Relaxed structures: Sr2HfTiO6

A uniaxial stress strained Sr2HfTiO6 along [010]. Positive strain is tensile. The atoms and the rest of the lattice relaxed, so that the only stress is the imposed one.

Sr2HfTiO6 (Pmm2), -1% uniaxial strain along [010], relaxed in PBEsol (VASP):
{"group": "Pmm2", "cell": {"a": 4.019, "b": 7.853, "c": 4.073}, "sites": [["Hf", "1a", 0, 0, 0.9258], ["O", "1a", 0, 0, 0.4351], ["O", "1b", 0, 0.5, 0.443], ["O", "1c", 0.5, 0, 0.9527], ["O", "1d", 0.5, 0.5, 0.93], ["O", "2g", 0, 0.2602, 0.955], ["Sr", "2h", 0.5, 0.2609, 0.3953], ["Ti", "1b", 0, 0.5, 0.893]]}

Sr2HfTiO6 (Pmm2), +1% uniaxial strain along [010], relaxed in PBEsol (VASP):
{"group": "Pmm2", "cell": {"a": 4.002, "b": 8.012, "c": 4.046}, "sites": [["Hf", "1a", 0, 0, 0.9271], ["O", "1a", 0, 0, 0.4346], ["O", "1b", 0, 0.5, 0.4417], ["O", "1c", 0.5, 0, 0.9562], ["O", "1d", 0.5, 0.5, 0.9347], ["O", "2g", 0, 0.2598, 0.9454], ["Sr", "2h", 0.5, 0.2613, 0.399], ["Ti", "1b", 0, 0.5, 0.897]]}

Sr2HfTiO6 (Pmm2), +2% uniaxial strain along [010], relaxed in PBEsol (VASP):
{"group": "Pmm2", "cell": {"a": 3.994, "b": 8.091, "c": 4.036}, "sites": [["Hf", "1a", 0, 0, 0.9272], ["O", "1a", 0, 0, 0.4344], ["O", "1b", 0, 0.5, 0.4413], ["O", "1c", 0.5, 0, 0.9577], ["O", "1d", 0.5, 0.5, 0.9365], ["O", "2g", 0, 0.2597, 0.9423], ["Sr", "2h", 0.5, 0.2614, 0.3999], ["Ti", "1b", 0, 0.5, 0.8985]]}

Sr2HfTiO6 (Pmm2), +2% uniaxial strain along [010], other dimensions held, relaxed in PBEsol (VASP):
{"group": "Pmm2", "cell": {"a": 4.011, "b": 8.091, "c": 4.058}, "sites": [["Hf", "1a", 0, 0, 0.927], ["O", "1a", 0, 0, 0.435], ["O", "1b", 0, 0.5, 0.4438], ["O", "1c", 0.5, 0, 0.9582], ["O", "1d", 0.5, 0.5, 0.9374], ["O", "2g", 0, 0.2598, 0.9448], ["Sr", "2h", 0.5, 0.2614, 0.3961], ["Ti", "1b", 0, 0.5, 0.8967]]}
